Relaxed structures: Mg6Sn5Bi

One point defect at a time was put into Mg6Sn5Bi: Mg vacancy (next to 2 Bi, 4 Mg and 6 Sn); Sn vacancy (site 1 of 3); Sn interstitial. The perfect cell has 24 atoms. Its lattice was held, and the atoms relaxed.

Mg6Sn5Bi (C2/m), relaxed in r2SCAN:
{"group": "C2/m", "cell": {"a": 9.671, "b": 14.747, "c": 4.598, "beta": 118.39}, "sites": [["Bi", "2b", 0, 0.5, 0], ["Mg", "4i", 0.2452, 0, 0.245], ["Mg", "8j", 0.2499, 0.3322, 0.2495], ["Sn", "2c", 0, 0, 0.5], ["Sn", "4g", 0, 0.1644, 0], ["Sn", "4h", 0, 0.3252, 0.5]]}

Mg6Sn5Bi (C2/m), relaxed in PBEsol:
{"group": "C2/m", "cell": {"a": 9.63, "b": 14.49, "c": 4.669, "beta": 119.0}, "sites": [["Bi", "2b", 0, 0.5, 0], ["Mg", "4i", 0.2438, 0, 0.2441], ["Mg", "8j", 0.2486, 0.168, 0.7492], ["Sn", "2c", 0, 0, 0.5], ["Sn", "4g", 0, 0.1665, 0], ["Sn", "4h", 0, 0.3286, 0.5]]}

A neutral Mg vacancy (next to 2 Bi, 4 Mg and 6 Sn) in Mg6Sn5Bi (C2/m), 24-atom cell, relaxed in r2SCAN:
23
Lattice="-2.2991 -4.2537 7.3736 2.2991 4.2537 7.3736 -9.1965 0 0" pbc="T T T"
Sn -9.191 -0.028 2.372
Sn -4.607 0.018 2.418
Sn -6.893 -0.028 4.805
Sn -2.304 0.034 4.771
Mg -9.259 -2.121 4.926
Mg -4.603 2.125 4.886
Mg -0.004 2.117 4.885
Mg -4.523 -2.128 4.963
Sn -9.243 -4.231 7.374
Sn -4.536 -4.22 7.374
Mg -6.897 -2.15 7.374
Bi -4.554 0.02 7.374
Bi -0.06 -0.022 7.374
Mg -6.911 2.066 7.374
Mg -2.285 2.223 7.374
Mg -9.259 -2.121 9.821
Mg -4.523 -2.128 9.784
Sn -6.893 -0.028 9.942
Mg -4.603 2.125 9.861
Mg -0.004 2.117 9.862
Sn -2.304 0.034 9.976
Sn -4.607 0.018 12.329
Sn -9.191 -0.028 12.375

A neutral Mg vacancy (next to 2 Bi, 4 Mg and 6 Sn) in Mg6Sn5Bi (C2/m), 24-atom cell, relaxed in PBEsol:
23
Lattice="-2.3346 -4.2109 7.245 2.3346 4.2109 7.245 -9.3383 0 0" pbc="T T T"
Sn -9.333 -0.004 2.345
Sn -4.675 0.019 2.393
Mg -9.388 -2.1 4.812
Mg -4.61 -2.116 4.837
Sn -7.001 -0.024 4.762
Sn -2.339 0.015 4.753
Mg -4.673 2.112 4.812
Mg -0.004 2.107 4.809
Sn -9.411 -4.166 7.245
Sn -4.587 -4.167 7.245
Mg -7.006 -2.144 7.245
Bi -4.603 -0.027 7.245
Bi -0.075 -0.042 7.245
Mg -7.009 2.04 7.245
Mg -2.327 2.217 7.245
Mg -9.388 -2.1 9.678
Mg -4.61 -2.116 9.653
Sn -7.001 -0.024 9.728
Sn -2.339 0.015 9.737
Mg -4.673 2.112 9.678
Mg -0.004 2.107 9.681
Sn -9.333 -0.004 12.145
Sn -4.675 0.019 12.097

A neutral Sn vacancy (site 1 of 3) in Mg6Sn5Bi (C2/m), 24-atom cell, relaxed in r2SCAN:
{"group": "C2/m", "cell": {"a": 9.671, "b": 14.747, "c": 9.196, "beta": 118.39}, "sites": [["Bi", "4i", 0.021, 0.5, 0.2558], ["Mg", "4i", 0.2412, 0, 0.8724], ["Mg", "4i", 0.2472, 0, 0.3722], ["Mg", "8j", 0.2439, 0.3352, 0.8732], ["Mg", "8j", 0.2484, 0.3285, 0.3721], ["Sn", "2a", 0, 0, 0], ["Sn", "4g", 0, 0.3092, 0], ["Sn", "4h", 0, 0.3235, 0.5], ["Sn", "8j", 0.002, 0.1571, 0.2597]]}

A neutral Sn vacancy (site 1 of 3) in Mg6Sn5Bi (C2/m), 24-atom cell, relaxed in PBEsol:
{"group": "C2/m", "cell": {"a": 9.63, "b": 14.49, "c": 9.338, "beta": 119.0}, "sites": [["Bi", "4i", 0.0154, 0.5, 0.7534], ["Mg", "4i", 0.2333, 0, 0.3632], ["Mg", "4i", 0.2377, 0, 0.8729], ["Mg", "8j", 0.2456, 0.1704, 0.1239], ["Mg", "8j", 0.2499, 0.3339, 0.3756], ["Sn", "2c", 0, 0, 0.5], ["Sn", "4g", 0, 0.3306, 0], ["Sn", "4h", 0, 0.3216, 0.5], ["Sn", "8j", 0.0018, 0.1647, 0.7576]]}

A neutral Sn interstitial in Mg6Sn5Bi (C2/m), 24-atom cell, relaxed in r2SCAN:
25
Lattice="-2.2991 -4.2537 7.3736 2.2991 4.2537 7.3736 -9.1965 0 0" pbc="T T T"
Sn -2.34 0.04 0.273
Sn -4.651 -0.074 2.43
Sn -9.144 -0.089 2.562
Mg -5.307 -2.091 4.744
Sn -1.822 0.655 4.846
Mg -8.967 -2.134 4.921
Mg -4.43 1.769 4.854
Sn -7.061 0.192 5.013
Mg 0.137 2.631 5.144
Sn -2.647 -2.041 5.276
Bi -4.653 0.027 7.396
Mg -6.92 -2.177 7.528
Mg -2.286 2.097 7.478
Mg -6.919 2.19 7.516
Sn -4.525 4.19 7.473
Bi -9.142 -0.041 7.573
Mg -2.205 -2.215 7.959
Mg -4.689 2.066 9.682
Mg -4.663 -2.065 9.814
Mg -0.025 2.089 9.816
Mg -9.134 -2.233 9.923
Sn -6.87 -0.079 9.979
Sn -2.354 0.003 9.951
Sn -8.789 -0.529 12.332
Sn -4.746 -0.1 12.482

A neutral Sn interstitial in Mg6Sn5Bi (C2/m), 24-atom cell, relaxed in PBEsol:
25
Lattice="-2.3346 -4.2109 7.245 2.3346 4.2109 7.245 -9.3383 0 0" pbc="T T T"
Sn -4.676 -0.078 2.419
Sn -9.291 -0.057 2.533
Mg -5.453 -2.108 4.79
Sn -1.867 0.615 4.814
Mg -4.503 1.717 4.806
Mg -9.188 -2.144 4.897
Sn -7.186 0.156 4.929
Mg 0.157 2.564 4.973
Sn -2.78 -2.071 5.133
Bi -4.682 0.008 7.307
Sn -4.601 4.141 7.325
Sn -4.688 -4.108 7.411
Mg -7.047 -2.158 7.423
Bi -9.295 -0.022 7.407
Mg -2.314 2.126 7.379
Mg -7.003 2.157 7.393
Mg -2.215 -2.153 7.811
Mg -4.71 -2.053 9.642
Mg -4.756 2.092 9.58
Mg 0.046 2.136 9.58
Mg -9.254 -2.229 9.726
Sn -6.967 -0.066 9.773
Sn -2.368 0.098 9.776
Sn -8.91 -0.556 12.105
Sn -4.851 -0.159 12.195
